Computed properties of CaAu2Sn2 (I4/mmm)

CaAu2Sn2 was derived from CaAu2Ge2 (I4/mmm) by replacing Ge by Sn.

r2SCAN: meta-GGA DFT (our DFT code), gave the structure
PET-OMat-S: machine-learned potential, relaxed for itself
OFR2: meta-GGA DFT (VASP), relaxed for itself
PBEsol+D3(BJ): plane-wave DFT (VASP), relaxed for itself

Computing times, on virtual CPUs of a shared AMD EPYC server
Method | k-points | One run
r2SCAN (our DFT code) | 9×9×9 | 53 s on 1 CPU
r2SCAN (VASP) | 9×9×9 | not given
PBEsol+D3(BJ) (VASP) | 9×9×9 | not given
r2SCAN+rVV10 (VASP) | 9×9×9 | not given
OFR2 (VASP) | 9×9×9 | not given
HSE06 (our DFT code) | 7×7×7 | 50 s on 6 CPUs
HISS (our DFT code) | 7×7×7 | 86 s on 6 CPUs
PET-OMat-S | n/a | under 1 s on 1 CPU
One run is the wall time to compute the 5-atom cell from scratch, at fixed geometry with those k-points, plus any analysis of its bands, orbitals and charges, which differs between methods.

A machine-learned potential finds that this structure, once disturbed, distorts and gains at least 65 meV per atom. OFR2 is an orbital-free form of r2SCAN, made for metals, which takes the density's Laplacian in place of the kinetic energy density. The density of states is a broadened average over interpolated bands, and can be 20% or more from the value at the Fermi level itself.

data_CaAu2Sn2
_symmetry_space_group_name_H-M 'I4/mmm'
_symmetry_Int_Tables_number 139
_cell_length_a 4.689
_cell_length_b 4.689
_cell_length_c 11.199
_cell_angle_alpha 90
_cell_angle_beta 90
_cell_angle_gamma 90
loop_
_atom_site_label
_atom_site_fract_x
_atom_site_fract_y
_atom_site_fract_z
Ca1 0 0 0
Sn1 0 0 0.3755
Au1 0 0.5 0.25

At 0 K, r2SCAN finds it unstable, with imaginary vibration at the zone centre (down to 41i cm⁻¹).

Formation energy (eV/atom): r2SCAN gives −0.444, PET-OMat-S gives −0.424, OFR2 gives −0.423, PBEsol+D3(BJ) gives −0.470
Volume per atom (Å³): r2SCAN gives 24.62, PET-OMat-S gives 25.61, OFR2 gives 24.09, PBEsol+D3(BJ) gives 23.11
Density of states at E_F (states/eV per atom): r2SCAN gives 0.32, OFR2 gives 0.33, PBEsol+D3(BJ) gives 0.32
Highest phonon at Γ (cm⁻¹): r2SCAN gives 190, PET-OMat-S gives 174, PBEsol+D3(BJ) gives 213

It has no band gap in r2SCAN. It has none in HSE06 or HISS either.